Relaxed structures: PdAgO2

In PdAgO2, every Ag atom was replaced by Cu or Au. Each began in the structure of PdAgO2, and the atoms and the lattice relaxed within its symmetry.

PdCuO2 (C2/m), relaxed in PBEsol (VASP):
{"group": "C2/m", "cell": {"a": 11.79, "b": 3.023, "c": 6.239, "beta": 115.27}, "sites": [["Cu", "4i", 0.2276, 0, 0.8177], ["O", "4i", 0.0574, 0, 0.7362], ["O", "4i", 0.1166, 0.5, 0.1684], ["Pd", "2a", 0, 0, 0], ["Pd", "2d", 0, 0.5, 0.5]]}

PdAuO2 (C2/m), relaxed in r2SCAN (VASP):
{"group": "C2/m", "cell": {"a": 12.452, "b": 3.045, "c": 6.187, "beta": 108.56}, "sites": [["Au", "4i", 0.2333, 0, 0.7857], ["O", "4i", 0.0605, 0, 0.7248], ["O", "4i", 0.0995, 0.5, 0.1642], ["Pd", "2a", 0, 0, 0], ["Pd", "2d", 0, 0.5, 0.5]]}

PdAuO2 (C2/m), relaxed in PBEsol (VASP):
{"group": "C2/m", "cell": {"a": 12.383, "b": 3.02, "c": 6.204, "beta": 109.61}, "sites": [["Au", "4i", 0.233, 0, 0.7893], ["O", "4i", 0.0596, 0, 0.7256], ["O", "4i", 0.1002, 0.5, 0.1696], ["Pd", "2a", 0, 0, 0], ["Pd", "2d", 0, 0.5, 0.5]]}

PdCuO2 (C2/m), held on the lattice of PdAgO2, relaxed in r2SCAN (VASP):
{"group": "C2/m", "cell": {"a": 13.082, "b": 3.032, "c": 6.17, "beta": 117.05}, "sites": [["Cu", "4i", 0.2342, 0, 0.8192], ["O", "4i", 0.0718, 0, 0.7433], ["O", "4i", 0.1174, 0.5, 0.1598], ["Pd", "2a", 0, 0, 0], ["Pd", "2d", 0, 0.5, 0.5]]}

PdCuO2 (C2/m), held on the lattice of PdAgO2, relaxed in PBEsol (VASP):
{"group": "C2/m", "cell": {"a": 12.932, "b": 3.017, "c": 6.182, "beta": 117.23}, "sites": [["Cu", "4i", 0.2331, 0, 0.821], ["O", "4i", 0.0693, 0, 0.7422], ["O", "4i", 0.118, 0.5, 0.1587], ["Pd", "2a", 0, 0, 0], ["Pd", "2d", 0, 0.5, 0.5]]}
